Relaxed structures from a DFT study of interstitial Au in ZrO2 (P42/nmc)

They can include metastable forms and reference structures, such as a clean host or a free molecule. Learned potentials proposed many of the starting structures, and made any amorphous part.

A periodic cell (AuO40Zr20, charge +3), relaxed in r2SCAN:
61
Lattice="3.6008 7.2017 -5.2272 3.6008 7.2017 5.2272 7.2017 -3.6008 -5.2272" pbc="T T T"
O 9.924 2.756 -8.088
O 8.139 4.553 -7.595
Zr 9.942 4.465 -6.559
Zr 6.311 4.512 -6.543
O 6.125 6.302 -5.59
O 9.968 2.692 -5.483
O 9.85 6.299 -5.452
O 13.485 9.822 -5.506
O 6.269 2.725 -5.402
O 8.087 1.01 -5.126
O 4.451 4.417 -5.081
O 8.143 4.437 -5.083
O 11.649 8.113 -5.073
O 7.836 8.085 -4.648
Zr 7.95 -0.74 -4.135
Zr 4.369 6.145 -4.084
Zr 8.29 6.079 -3.96
Zr 11.778 9.854 -3.953
Zr 8.126 2.702 -3.926
Zr 11.747 6.354 -3.896
Zr 8.311 10.04 -3.869
Zr 4.6 2.747 -3.846
Au 6.238 8.085 -3.41
O 6.267 10.072 -3.158
O 6.324 6.12 -3.106
O 2.745 2.67 -2.916
O 6.367 -0.957 -2.831
O 6.368 2.694 -2.787
O 9.897 2.692 -2.849
O 9.91 6.377 -2.819
O 10.031 9.953 -2.82
O 8.123 0.889 -2.514
O 11.766 8.106 -2.476
O 4.53 4.495 -2.432
O 8.112 4.523 -2.425
O 8.115 11.671 -2.429
O 4.564 0.881 -2.12
O 4.724 8.026 -2.148
O 8.117 8.446 -1.981
Zr 6.437 0.844 -1.369
Zr 2.684 0.89 -1.41
Zr 6.299 11.696 -1.372
Zr 6.306 4.403 -1.291
Zr 2.735 4.477 -1.334
Zr 9.914 4.528 -1.28
Zr 10.005 8.191 -1.349
Zr 6.431 8.092 -0.777
O 2.455 2.676 -0.418
O 9.808 6.407 -0.251
O 6.2 2.627 -0.203
O 6.336 6.167 -0.214
O 6.194 9.989 -0.231
O 8.125 4.425 0.206
O 4.472 4.474 0.179
O 0.568 0.901 0.332
O 4.514 8.105 0.352
O 7.976 8.083 0.597
Zr 4.461 6.274 1.311
Zr 8.122 6.155 1.377
O 6.291 6.296 2.328
O 4.46 8.119 2.878

A periodic cell (AuO40Zr20, charge +1), relaxed in r2SCAN:
61
Lattice="3.6008 7.2017 -5.2272 3.6008 7.2017 5.2272 7.2017 -3.6008 -5.2272" pbc="T T T"
O 9.86 2.698 -8.069
O 8.105 4.527 -7.614
Zr 9.904 4.465 -6.554
Zr 6.339 4.5 -6.527
O 6.314 6.343 -5.641
O 6.278 2.702 -5.464
O 9.932 2.697 -5.468
O 13.472 9.843 -5.478
O 9.943 6.22 -5.439
O 4.495 4.476 -5.057
O 8.104 0.938 -5.013
O 8.107 4.455 -5.015
O 11.637 8.108 -4.984
O 8.43 8.092 -4.808
Zr 11.701 9.905 -3.962
Zr 7.966 -0.759 -3.903
Zr 4.535 2.718 -3.92
Zr 8.101 2.697 -3.889
Zr 8.249 6.15 -3.904
Zr 4.356 6.163 -3.947
Zr 11.69 6.339 -3.93
Au 6.317 8.094 -3.925
Zr 8.247 10.047 -3.95
O 2.687 2.63 -2.964
O 6.294 5.977 -3.041
O 6.312 10.206 -3.023
O 9.9 2.629 -2.869
O 6.305 2.763 -2.866
O 6.28 -0.896 -2.796
O 9.932 6.29 -2.794
O 9.943 9.902 -2.837
O 8.042 0.933 -2.374
O 4.421 4.465 -2.415
O 8.168 4.463 -2.376
O 11.701 8.075 -2.385
O 8.184 11.739 -2.416
O 4.557 0.944 -2.318
O 4.545 8.083 -2.219
O 8.062 8.098 -2.205
Zr 2.697 0.901 -1.54
Zr 6.284 4.503 -1.404
Zr 6.324 11.707 -1.401
Zr 2.666 4.5 -1.301
Zr 9.904 8.137 -1.324
Zr 6.305 0.882 -1.222
Zr 9.901 4.525 -1.223
Zr 6.302 8.11 -1.083
O 2.707 2.659 -0.406
O 6.337 2.766 -0.251
O 6.352 6.249 -0.304
O 6.254 9.963 -0.293
O 9.868 6.382 -0.209
O 4.512 4.53 0.169
O 8.169 4.5 0.242
O 4.57 8.091 0.341
O 8.029 8.117 0.35
O 0.599 0.91 0.4
Zr 4.468 6.289 1.304
Zr 8.119 6.268 1.3
O 6.315 6.371 2.257
O 4.444 8.051 2.899

A periodic cell (AuO40Zr20, charge -1), relaxed in r2SCAN:
61
Lattice="3.6008 7.2017 -5.2272 3.6008 7.2017 5.2272 7.2017 -3.6008 -5.2272" pbc="T T T"
O 9.914 4.411 -9.319
O 9.562 2.419 -7.874
O 8.018 4.547 -7.698
O 9.899 6.406 -7.74
Zr 9.804 4.46 -6.603
Zr 6.368 4.383 -6.454
Zr 9.989 8.01 -6.258
O 6.851 6.29 -5.891
O 6.285 2.566 -5.473
O 10.068 2.778 -5.456
O 13.401 9.772 -5.487
O 6.474 -0.736 -5.301
O 9.952 6.115 -5.312
O 4.64 4.624 -5.098
O 8.119 4.345 -5.036
O 8.441 8.046 -4.87
O 8.463 0.892 -4.727
Au 5.554 8.008 -4.652
O 11.519 8.112 -4.695
Zr 11.693 10.16 -4.077
Zr 4.573 2.675 -4.001
Zr 8.066 6.201 -3.99
Zr 8.183 9.907 -4.017
Zr 8.222 2.714 -3.793
Zr 7.964 -0.739 -3.658
Zr 4.104 6.123 -3.736
Zr 11.56 6.318 -3.731
O 6.239 5.915 -3.191
O 2.725 2.535 -3.087
O 6.362 2.91 -2.973
O 10.043 2.589 -2.875
O 6.342 10.03 -2.923
O 9.998 9.745 -2.846
O 9.745 6.276 -2.713
O 4.763 1.052 -2.5
O 4.342 4.431 -2.451
O 8.344 11.712 -2.486
O 8.242 4.39 -2.351
O 7.937 8.048 -2.449
O 4.465 8.017 -2.26
O 8.141 0.929 -2.18
O 11.668 7.617 -1.99
Zr 2.864 0.9 -1.787
Zr 6.27 4.522 -1.483
Zr 6.557 11.725 -1.474
Zr 9.733 8.063 -1.432
Zr 2.667 4.465 -1.154
Zr 6.261 8.221 -1.221
Zr 9.907 4.565 -1.092
O 5.945 6.342 -0.628
O 3.191 2.585 -0.491
O 6.361 2.764 -0.285
O 6.54 10.036 -0.345
O 7.819 4.743 0.044
O 8.046 7.994 0.143
O 4.531 4.499 0.21
O 4.727 8.236 0.365
Zr 4.581 6.339 1.142
Zr 8.348 6.262 1.334
O 6.429 6.558 1.993
O 4.425 8.119 2.981

A periodic cell (AuO40Zr20, charge -3), relaxed in r2SCAN:
61
Lattice="3.6008 7.2017 -5.2272 3.6008 7.2017 5.2272 7.2017 -3.6008 -5.2272" pbc="T T T"
O 9.716 2.72 -7.914
O 8.081 4.509 -7.731
Zr 6.327 4.437 -6.638
Zr 9.771 4.449 -6.565
O 6.958 6.191 -5.859
O 6.53 2.661 -5.607
O 10.148 2.677 -5.517
O 13.329 9.827 -5.504
O 9.986 6.185 -5.438
O 4.702 4.486 -5.213
O 8.263 0.839 -4.961
O 8.314 4.343 -4.986
O 11.544 8.106 -5.03
O 8.526 8.073 -4.916
O 7.1 -2.703 -4.431
Zr 8.158 6.156 -3.984
Au 5.916 7.785 -4.034
Zr 8.014 9.848 -4.004
Zr 11.63 9.931 -4.021
Zr 8.058 2.638 -3.881
Zr 4.085 5.935 -3.909
Zr 11.668 6.424 -3.939
Zr 7.975 -0.901 -3.792
Zr 4.312 2.83 -3.848
O 6.289 5.656 -3.218
O 6.266 2.802 -3.003
O 9.847 9.888 -2.95
O 9.909 2.579 -2.922
O 6.18 -0.798 -2.775
O 2.55 2.519 -2.809
O 9.931 6.197 -2.805
O 6.326 10.113 -2.792
O 8.066 0.909 -2.371
O 4.563 1.059 -2.418
O 8.192 4.381 -2.356
O 11.617 8.061 -2.402
O 8.174 11.788 -2.444
O 4.389 4.441 -2.333
O 8.04 8.045 -2.327
O 4.458 8.418 -2
Zr 2.826 0.859 -1.398
Zr 6.312 4.493 -1.41
Zr 9.825 8.141 -1.38
Zr 6.364 11.749 -1.413
Zr 6.299 0.83 -1.258
Zr 2.588 4.502 -1.316
Zr 9.866 4.573 -1.147
Zr 6.285 8.271 -1.136
O 6.324 6.365 -0.512
O 2.982 2.732 -0.397
O 6.433 2.72 -0.396
O 9.848 6.477 -0.22
O 6.265 10.051 -0.175
O 8.009 4.587 0.199
O 8.039 8.233 0.249
O 4.702 4.477 0.25
O 4.742 8.124 0.567
Zr 8.107 6.374 1.238
Zr 4.485 6.231 1.274
O 6.342 6.417 2.174
O 4.493 7.823 3.363

A periodic cell (AuO40Zr20, atomic moments summing to 0.9 μB), relaxed in r2SCAN:
61
Lattice="3.6008 7.2017 -5.2272 3.6008 7.2017 5.2272 7.2017 -3.6008 -5.2272" pbc="T T T"
O 9.635 2.566 -7.974
O 8.057 4.517 -7.737
Zr 9.793 4.435 -6.561
Zr 6.361 4.402 -6.524
Zr 9.962 7.993 -6.37
O 6.815 6.253 -5.851
O 6.265 2.616 -5.506
O 10.043 2.708 -5.447
O 9.941 6.131 -5.394
O 13.335 9.779 -5.439
O 8.134 4.33 -5.055
O 4.584 4.577 -5.121
O 8.427 8.077 -4.921
O 8.312 0.907 -4.839
O 11.459 8.079 -4.78
O 7.268 -2.699 -4.547
Au 5.934 7.917 -4.26
Zr 11.595 10.007 -4.064
Zr 4.555 2.732 -3.963
Zr 8.124 6.155 -3.986
Zr 8.133 9.92 -4.006
Zr 7.974 -0.786 -3.809
Zr 8.171 2.69 -3.812
Zr 4.16 6.12 -3.802
Zr 11.653 6.319 -3.779
O 6.241 5.815 -3.193
O 2.744 2.598 -2.959
O 6.329 2.856 -2.958
O 9.895 9.8 -2.873
O 6.32 10.062 -2.863
O 10.007 2.7 -2.828
O 9.82 6.246 -2.782
O 6.283 -0.903 -2.698
O 4.712 0.994 -2.477
O 8.254 11.747 -2.481
O 8.17 4.437 -2.391
O 4.354 4.462 -2.42
O 7.939 8.009 -2.383
O 8.106 0.942 -2.268
O 11.642 7.817 -2.149
O 4.468 7.893 -2.15
Zr 2.884 0.905 -1.606
Zr 6.276 4.521 -1.451
Zr 9.735 8.085 -1.413
Zr 6.464 11.741 -1.434
Zr 2.628 4.483 -1.232
Zr 9.888 4.553 -1.209
Zr 6.235 8.24 -1.136
O 6.226 6.316 -0.466
O 2.951 2.654 -0.375
O 6.355 2.75 -0.324
O 9.875 6.479 -0.155
O 6.288 10.075 -0.248
O 4.566 4.484 0.182
O 8.053 4.6 0.153
O 7.975 8.145 0.209
O 4.68 8.145 0.449
Zr 4.549 6.259 1.198
Zr 8.177 6.348 1.273
O 6.353 6.532 2.128
O 4.511 8.198 3.16

A periodic cell (AuO40Zr20, charge +2, atomic moments summing to 0.9 μB), relaxed in r2SCAN:
61
Lattice="3.6008 7.2017 -5.2272 3.6008 7.2017 5.2272 7.2017 -3.6008 -5.2272" pbc="T T T"
O 9.902 2.73 -8.09
O 8.127 4.529 -7.607
Zr 9.938 4.48 -6.576
Zr 6.326 4.522 -6.536
O 6.149 6.333 -5.59
O 6.265 2.715 -5.46
O 9.938 2.718 -5.493
O 9.89 6.276 -5.453
O 13.481 9.828 -5.508
O 8.097 0.993 -5.078
O 4.459 4.428 -5.084
O 8.107 4.48 -5.047
O 11.64 8.115 -5.034
O 8.073 8.089 -4.803
Zr 7.964 -0.733 -4.037
Zr 4.37 6.137 -4.04
Zr 11.748 9.886 -3.96
Zr 4.566 2.717 -3.885
Zr 8.128 2.723 -3.923
Zr 8.282 6.137 -3.91
Zr 11.74 6.349 -3.935
Zr 8.269 10.056 -3.936
Au 6.262 8.098 -3.629
O 6.318 6.016 -3.057
O 6.306 10.188 -3.088
O 2.717 2.644 -2.933
O 9.905 2.64 -2.88
O 6.344 2.75 -2.851
O 9.976 9.922 -2.854
O 6.322 -0.928 -2.825
O 9.96 6.307 -2.819
O 8.062 0.917 -2.444
O 4.47 4.472 -2.431
O 8.164 4.489 -2.397
O 11.747 8.103 -2.448
O 8.166 11.714 -2.432
O 4.572 0.937 -2.258
O 4.656 8.072 -2.225
O 8.123 8.168 -2.114
Zr 2.723 0.899 -1.459
Zr 6.313 4.467 -1.381
Zr 6.318 11.699 -1.408
Zr 6.373 0.876 -1.301
Zr 2.708 4.499 -1.318
Zr 9.988 8.172 -1.349
Zr 9.935 4.529 -1.249
Zr 6.381 8.083 -0.939
O 2.53 2.666 -0.39
O 6.22 9.967 -0.277
O 6.253 2.702 -0.247
O 6.318 6.197 -0.242
O 9.848 6.407 -0.238
O 4.462 4.508 0.165
O 8.147 4.466 0.214
O 4.544 8.1 0.331
O 0.55 0.91 0.385
O 7.975 8.093 0.461
Zr 8.13 6.208 1.332
Zr 4.489 6.29 1.314
O 6.328 6.33 2.313
O 4.479 8.048 2.895

A periodic cell (AuO40Zr20, charge +4, atomic moments summing to 0.9 μB), relaxed in r2SCAN:
61
Lattice="3.6008 7.2017 -5.2272 3.6008 7.2017 5.2272 7.2017 -3.6008 -5.2272" pbc="T T T"
O 9.88 2.721 -8.107
O 8.07 4.476 -7.715
Zr 9.851 4.443 -6.607
Zr 6.274 4.498 -6.584
O 6.367 6.26 -5.58
O 6.237 2.693 -5.496
O 9.96 2.703 -5.47
O 9.904 6.272 -5.506
O 13.628 9.943 -5.486
O 8.054 0.989 -5.157
O 8.134 4.4 -5.177
O 4.491 4.435 -5.111
O 11.678 8.182 -5.089
O 8.079 8.104 -4.806
O 4.768 8.101 -4.644
Zr 7.954 -0.671 -4.05
Zr 8.245 6.092 -4.114
Zr 8.098 2.703 -3.98
Zr 4.374 6.079 -4.004
Zr 4.557 2.694 -3.877
Zr 11.712 6.451 -3.889
Zr 11.679 9.914 -3.947
Au 6.338 8.107 -3.358
O 6.331 6.133 -3.09
O 6.282 10.077 -3.078
O 6.326 -0.981 -2.87
O 2.706 2.667 -2.892
O 6.347 2.703 -2.859
O 9.855 6.376 -2.869
O 9.881 9.839 -2.889
O 9.842 2.697 -2.84
O 8.098 0.876 -2.501
O 4.51 4.5 -2.48
O 8.09 4.519 -2.545
O 11.704 8.114 -2.451
O 8.088 11.709 -2.48
O 4.56 0.916 -2.27
O 7.865 8.169 -2.1
O 4.628 7.961 -2.013
Zr 2.722 0.901 -1.37
Zr 6.371 0.877 -1.365
Zr 6.306 4.47 -1.36
Zr 9.79 4.528 -1.399
Zr 9.912 8.137 -1.365
Zr 2.718 4.509 -1.349
Zr 6.307 11.768 -1.335
Zr 6.254 8.105 -0.686
O 2.725 2.745 -0.343
O 6.231 2.711 -0.284
O 9.965 6.288 -0.267
O 6.37 6.183 -0.191
O 6.232 10.032 -0.192
O 8.135 4.441 0.115
O 4.522 4.584 0.106
O 8.09 8.066 0.412
O 4.554 8.135 0.532
Zr 4.615 2.912 1.16
Zr 8.083 6.181 1.318
Zr 4.441 6.28 1.374
O 6.298 6.338 2.332
O 4.453 8.075 3.081

A periodic cell (AuO40Zr20, charge -2, atomic moments summing to 0.8 μB), relaxed in r2SCAN:
61
Lattice="3.6008 7.2017 -5.2272 3.6008 7.2017 5.2272 7.2017 -3.6008 -5.2272" pbc="T T T"
O 9.95 4.443 -9.286
O 9.533 2.436 -7.865
O 7.974 4.537 -7.743
O 9.891 6.367 -7.666
Zr 9.758 4.426 -6.645
Zr 6.356 4.382 -6.453
Zr 10.003 7.954 -6.216
O 6.878 6.278 -5.912
O 6.279 2.562 -5.483
O 10.104 2.781 -5.455
O 13.331 9.767 -5.467
O 6.489 -0.732 -5.306
O 9.958 6.061 -5.259
O 8.107 4.315 -5.055
O 4.643 4.652 -5.113
O 8.434 8.024 -4.865
O 8.502 0.892 -4.723
Au 5.54 8.023 -4.691
O 11.492 8.087 -4.673
Zr 11.666 10.154 -4.091
Zr 4.571 2.701 -4.007
Zr 8.067 6.168 -3.987
Zr 8.154 9.886 -4.02
Zr 4.778 -0.92 -3.892
Zr 8.217 2.689 -3.781
Zr 7.941 -0.758 -3.653
Zr 4.11 6.177 -3.733
Zr 11.555 6.289 -3.704
O 6.241 5.904 -3.204
O 2.735 2.544 -3.082
O 6.354 2.965 -3.007
O 10.056 2.601 -2.871
O 9.973 9.725 -2.853
O 6.344 10.071 -2.902
O 9.732 6.279 -2.689
O 4.798 1.061 -2.511
O 4.334 4.444 -2.458
O 7.923 8.051 -2.455
O 8.35 11.735 -2.497
O 8.249 4.388 -2.365
O 8.121 0.973 -2.173
O 4.454 8.025 -2.217
O 11.666 7.616 -1.981
Zr 2.892 0.883 -1.82
Zr 6.279 4.515 -1.486
Zr 6.561 11.751 -1.475
Zr 9.715 8.062 -1.435
Zr 2.669 4.468 -1.154
Zr 6.253 8.24 -1.218
Zr 9.92 4.576 -1.073
O 5.953 6.339 -0.648
O 3.203 2.575 -0.497
O 6.356 2.743 -0.301
O 6.547 10.062 -0.344
O 7.833 4.729 0.038
O 8.041 8.009 0.132
O 4.545 4.487 0.207
O 4.794 8.238 0.393
Zr 4.593 6.333 1.135
O 6.445 6.566 1.97
O 4.436 8.133 2.96

A periodic cell (AuO40Zr20, charge -3, atomic moments summing to 1.4 μB), relaxed in r2SCAN:
61
Lattice="3.6008 7.2017 -5.2272 3.6008 7.2017 5.2272 7.2017 -3.6008 -5.2272" pbc="T T T"
O 9.994 4.458 -9.328
O 9.529 2.441 -7.897
O 7.973 4.538 -7.763
O 9.872 6.366 -7.672
Zr 9.754 4.432 -6.63
Zr 6.354 4.248 -6.446
Zr 10.007 7.979 -6.233
O 6.883 6.22 -5.945
O 10.126 2.749 -5.503
O 13.359 9.769 -5.489
O 6.497 2.456 -5.381
O 6.444 -0.693 -5.319
O 9.975 6.092 -5.284
O 8.156 4.3 -5.06
O 4.642 4.6 -5.135
O 8.446 8.039 -4.855
O 8.623 0.831 -4.675
Au 5.606 7.998 -4.627
O 11.414 8.153 -4.622
Zr 11.672 10.185 -4.107
Zr 4.569 2.712 -3.991
Zr 8.072 6.165 -3.997
Zr 8.169 9.916 -4.026
Zr 4.769 -0.886 -3.887
Zr 8.18 2.644 -3.793
Zr 4.103 6.151 -3.76
Zr 7.928 -0.801 -3.651
Zr 11.615 6.332 -3.74
O 6.226 5.802 -3.276
O 2.753 2.556 -3.009
O 6.33 2.943 -2.961
O 10.052 2.616 -2.885
O 9.972 9.738 -2.832
O 6.382 10.04 -2.841
O 9.763 6.257 -2.716
O 8.404 11.846 -2.566
O 4.788 1.053 -2.499
O 4.324 4.454 -2.47
O 7.845 7.866 -2.462
O 8.237 4.379 -2.379
O 8.13 0.967 -2.165
O 4.451 8.082 -2.205
O 11.644 7.632 -1.97
Zr 2.892 0.842 -1.77
Zr 6.266 4.553 -1.491
Zr 9.642 8.074 -1.463
Zr 6.627 11.728 -1.504
Zr 2.644 4.436 -1.179
Zr 6.235 8.34 -1.174
Zr 9.908 4.596 -1.125
O 5.939 6.385 -0.704
O 3.228 2.568 -0.477
O 6.365 2.772 -0.294
O 6.217 10.165 -0.215
O 7.844 4.769 0.019
O 7.99 8.097 0.139
O 4.587 4.483 0.168
O 4.744 8.213 0.428
Zr 4.583 6.307 1.121
O 6.448 6.631 1.922
O 4.454 8.152 3.024

A periodic cell (AuO40Zr20, charge +4, net moment 1 μB), relaxed in HSE06:
61
Lattice="3.6008 7.2017 -5.2272 3.6008 7.2017 5.2272 7.2017 -3.6008 -5.2272" pbc="T T T"
O 9.88 2.725 -8.12
O 8.066 4.476 -7.707
Zr 9.848 4.444 -6.61
Zr 6.272 4.496 -6.585
O 6.376 6.253 -5.604
O 6.234 2.69 -5.514
O 9.962 2.706 -5.486
O 9.895 6.272 -5.514
O 13.634 9.939 -5.499
O 8.142 4.398 -5.166
O 8.05 0.99 -5.143
O 4.493 4.436 -5.101
O 11.672 8.187 -5.078
O 8.058 8.104 -4.78
O 4.799 8.101 -4.609
Zr 7.955 -0.672 -4.052
Zr 8.243 6.095 -4.118
Zr 8.098 2.703 -3.983
Zr 4.373 6.082 -4.008
Zr 4.56 2.699 -3.876
Zr 11.711 6.459 -3.888
Zr 11.676 9.916 -3.944
Au 6.337 8.107 -3.334
O 6.33 6.151 -3.115
O 6.283 10.057 -3.102
O 6.326 -0.987 -2.884
O 2.707 2.666 -2.906
O 6.348 2.707 -2.873
O 9.839 2.694 -2.851
O 9.857 6.379 -2.88
O 9.877 9.835 -2.903
O 8.097 0.87 -2.491
O 4.508 4.506 -2.478
O 8.088 4.522 -2.537
O 8.088 11.707 -2.477
O 11.706 8.111 -2.441
O 4.563 0.915 -2.258
O 7.845 8.16 -2.089
O 4.639 7.966 -1.992
Zr 2.725 0.901 -1.364
Zr 6.37 0.877 -1.365
Zr 6.304 4.473 -1.365
Zr 9.79 4.527 -1.402
Zr 9.912 8.135 -1.366
Zr 2.72 4.511 -1.348
Zr 6.307 11.765 -1.338
Zr 6.253 8.105 -0.662
O 2.729 2.752 -0.365
O 6.225 2.713 -0.297
O 9.972 6.287 -0.278
O 6.38 6.177 -0.201
O 6.227 10.039 -0.202
O 8.141 4.438 0.124
O 4.524 4.586 0.115
O 8.082 8.068 0.429
O 4.567 8.134 0.555
Zr 4.611 2.911 1.151
Zr 8.083 6.177 1.321
Zr 4.437 6.275 1.376
O 6.295 6.343 2.318
O 4.452 8.073 3.101

A periodic cell (AuO40Zr20, charge +3), relaxed in HSE06:
61
Lattice="3.6008 7.2017 -5.2272 3.6008 7.2017 5.2272 7.2017 -3.6008 -5.2272" pbc="T T T"
O 9.928 2.759 -8.106
O 8.138 4.558 -7.584
Zr 9.938 4.466 -6.563
Zr 6.309 4.508 -6.541
O 6.128 6.297 -5.609
O 9.977 2.697 -5.505
O 9.848 6.292 -5.459
O 13.487 9.819 -5.521
O 6.267 2.725 -5.409
O 8.086 1.012 -5.116
O 4.449 4.418 -5.071
O 8.143 4.432 -5.069
O 11.637 8.115 -5.062
O 7.827 8.084 -4.615
Zr 7.95 -0.741 -4.139
Zr 4.367 6.147 -4.095
Zr 8.291 6.076 -3.961
Zr 11.777 9.852 -3.956
Zr 8.124 2.698 -3.926
Zr 11.747 6.358 -3.895
Zr 8.313 10.044 -3.871
Zr 4.598 2.75 -3.841
Au 6.243 8.082 -3.393
O 6.271 10.051 -3.17
O 6.321 6.134 -3.124
O 2.745 2.665 -2.925
O 9.897 2.683 -2.87
O 6.363 -0.954 -2.841
O 6.369 2.692 -2.796
O 9.909 6.387 -2.832
O 10.033 9.951 -2.828
O 8.126 0.884 -2.503
O 11.772 8.108 -2.47
O 4.532 4.487 -2.426
O 8.114 4.524 -2.415
O 8.117 11.663 -2.426
O 4.732 8.037 -2.15
O 4.564 0.881 -2.098
O 8.122 8.44 -1.957
Zr 6.438 0.845 -1.369
Zr 2.679 0.888 -1.415
Zr 6.301 11.698 -1.378
Zr 6.307 4.403 -1.293
Zr 2.736 4.473 -1.337
Zr 9.913 4.53 -1.272
Zr 10.003 8.193 -1.348
Zr 6.429 8.099 -0.751
O 2.445 2.677 -0.431
O 9.818 6.41 -0.254
O 6.198 2.631 -0.21
O 6.341 6.163 -0.235
O 6.186 9.999 -0.242
O 8.133 4.425 0.221
O 4.467 4.473 0.187
O 0.571 0.9 0.333
O 4.535 8.103 0.367
O 7.96 8.085 0.616
Zr 4.461 6.274 1.308
Zr 8.119 6.157 1.382
O 6.289 6.303 2.312
O 4.451 8.119 2.889

A periodic cell (AuO40Zr20, charge +2, net moment 1 μB), relaxed in HSE06:
61
Lattice="3.6008 7.2017 -5.2272 3.6008 7.2017 5.2272 7.2017 -3.6008 -5.2272" pbc="T T T"
O 9.905 2.731 -8.108
O 8.128 4.536 -7.594
Zr 9.942 4.479 -6.579
Zr 6.326 4.524 -6.536
O 6.148 6.334 -5.61
O 6.262 2.716 -5.471
O 9.942 2.719 -5.511
O 9.886 6.271 -5.459
O 13.485 9.821 -5.52
O 8.09 0.993 -5.066
O 4.456 4.43 -5.073
O 8.112 4.477 -5.031
O 11.631 8.118 -5.02
O 8.058 8.089 -4.77
Zr 7.96 -0.734 -4.04
Zr 4.371 6.138 -4.049
Zr 11.748 9.885 -3.959
Zr 4.567 2.72 -3.883
Zr 8.128 2.722 -3.924
Zr 8.287 6.132 -3.912
Zr 11.738 6.354 -3.933
Zr 8.275 10.06 -3.94
Au 6.261 8.098 -3.597
O 6.321 6.031 -3.081
O 6.308 10.174 -3.113
O 2.716 2.637 -2.949
O 9.903 2.632 -2.896
O 6.346 2.754 -2.862
O 9.977 9.922 -2.866
O 6.322 -0.924 -2.834
O 9.958 6.308 -2.829
O 8.061 0.91 -2.432
O 4.469 4.472 -2.427
O 8.171 4.494 -2.386
O 11.751 8.102 -2.434
O 8.17 11.707 -2.43
O 4.572 0.937 -2.239
O 4.667 8.074 -2.212
O 8.121 8.169 -2.089
Zr 2.715 0.897 -1.465
Zr 6.312 4.469 -1.391
Zr 6.318 11.695 -1.42
Zr 6.369 0.876 -1.294
Zr 2.709 4.494 -1.316
Zr 9.982 8.173 -1.348
Zr 9.94 4.53 -1.237
Zr 6.382 8.085 -0.919
O 2.524 2.662 -0.408
O 6.25 2.71 -0.259
O 6.323 6.196 -0.26
O 6.214 9.971 -0.294
O 9.855 6.41 -0.239
O 4.466 4.506 0.172
O 8.153 4.464 0.228
O 4.553 8.1 0.346
O 0.557 0.909 0.389
O 7.966 8.096 0.476
Zr 8.13 6.207 1.335
Zr 4.484 6.289 1.311
O 6.327 6.335 2.296
O 4.473 8.044 2.905

A periodic cell (AuO40Zr20, charge +1), relaxed in HSE06:
61
Lattice="3.6008 7.2017 -5.2272 3.6008 7.2017 5.2272 7.2017 -3.6008 -5.2272" pbc="T T T"
O 9.859 2.696 -8.082
O 8.103 4.531 -7.597
Zr 9.909 4.465 -6.555
Zr 6.337 4.504 -6.525
O 6.319 6.347 -5.656
O 6.274 2.7 -5.482
O 9.936 2.699 -5.485
O 13.477 9.838 -5.491
O 9.941 6.213 -5.442
O 8.102 0.939 -4.996
O 4.492 4.478 -5.047
O 8.11 4.455 -5
O 11.625 8.108 -4.968
O 8.424 8.093 -4.8
Zr 11.702 9.905 -3.963
Zr 8.25 10.05 -3.952
Zr 7.962 -0.756 -3.9
Zr 4.535 2.72 -3.921
Zr 8.101 2.698 -3.889
Zr 8.251 6.148 -3.903
Zr 4.354 6.161 -3.949
Zr 11.689 6.337 -3.93
Au 6.314 8.095 -3.925
O 6.294 5.982 -3.051
O 2.685 2.618 -2.98
O 6.311 10.206 -3.036
O 9.899 2.618 -2.886
O 6.305 2.776 -2.882
O 9.945 9.906 -2.854
O 6.28 -0.893 -2.805
O 9.93 6.288 -2.804
O 8.038 0.929 -2.36
O 4.415 4.465 -2.41
O 8.172 4.468 -2.362
O 11.704 8.069 -2.368
O 8.19 11.737 -2.411
O 4.56 0.948 -2.305
O 4.55 8.082 -2.204
O 8.057 8.103 -2.193
Zr 2.698 0.899 -1.552
Zr 6.284 4.507 -1.416
Zr 6.324 11.702 -1.415
Zr 2.668 4.495 -1.297
Zr 9.9 8.136 -1.327
Zr 6.299 0.882 -1.208
Zr 9.907 4.524 -1.209
Zr 6.303 8.106 -1.071
O 2.703 2.653 -0.421
O 6.334 2.769 -0.263
O 6.356 6.245 -0.319
O 6.25 9.964 -0.31
O 9.868 6.388 -0.213
O 4.515 4.528 0.179
O 8.182 4.499 0.258
O 0.6 0.912 0.413
O 4.583 8.088 0.356
O 8.019 8.12 0.364
Zr 4.467 6.287 1.303
Zr 8.12 6.269 1.3
O 6.316 6.382 2.24
O 4.442 8.046 2.914

A periodic cell (AuO40Zr20, net moment 1 μB), relaxed in HSE06:
61
Lattice="3.6008 7.2017 -5.2272 3.6008 7.2017 5.2272 7.2017 -3.6008 -5.2272" pbc="T T T"
O 9.644 2.558 -7.99
O 8.059 4.506 -7.719
Zr 9.797 4.435 -6.559
Zr 6.357 4.41 -6.522
Zr 9.953 7.995 -6.361
O 6.803 6.256 -5.847
O 6.256 2.618 -5.526
O 10.044 2.706 -5.462
O 9.934 6.131 -5.404
O 13.343 9.777 -5.448
O 4.571 4.57 -5.106
O 8.139 4.334 -5.043
O 8.429 8.078 -4.908
O 8.312 0.909 -4.829
O 11.455 8.078 -4.777
O 7.275 -2.7 -4.547
Au 5.943 7.933 -4.249
Zr 11.597 10.003 -4.065
Zr 4.557 2.73 -3.967
Zr 8.126 6.157 -3.988
Zr 8.135 9.924 -4.013
Zr 7.963 -0.779 -3.803
Zr 8.172 2.693 -3.809
Zr 4.166 6.117 -3.805
Zr 11.647 6.321 -3.78
O 6.25 5.834 -3.186
O 2.741 2.591 -2.974
O 6.326 2.867 -2.975
O 9.896 9.802 -2.891
O 6.317 10.069 -2.888
O 10.004 2.686 -2.84
O 9.819 6.246 -2.79
O 6.278 -0.894 -2.706
O 4.707 0.998 -2.467
O 8.253 11.747 -2.467
O 8.171 4.432 -2.381
O 4.355 4.471 -2.42
O 7.942 8.016 -2.363
O 8.098 0.94 -2.262
O 11.645 7.811 -2.147
O 4.469 7.909 -2.141
Zr 2.879 0.905 -1.615
Zr 6.282 4.523 -1.46
Zr 9.739 8.086 -1.418
Zr 6.458 11.731 -1.44
Zr 2.628 4.48 -1.229
Zr 9.89 4.549 -1.196
Zr 6.24 8.227 -1.13
O 6.23 6.31 -0.465
O 2.971 2.656 -0.394
O 6.36 2.75 -0.333
O 6.287 10.065 -0.268
O 9.868 6.479 -0.157
O 4.574 4.486 0.19
O 8.059 4.597 0.167
O 7.976 8.141 0.226
O 4.679 8.141 0.459
Zr 4.542 6.255 1.198
Zr 8.176 6.341 1.275
O 6.352 6.533 2.124
O 4.507 8.195 3.169
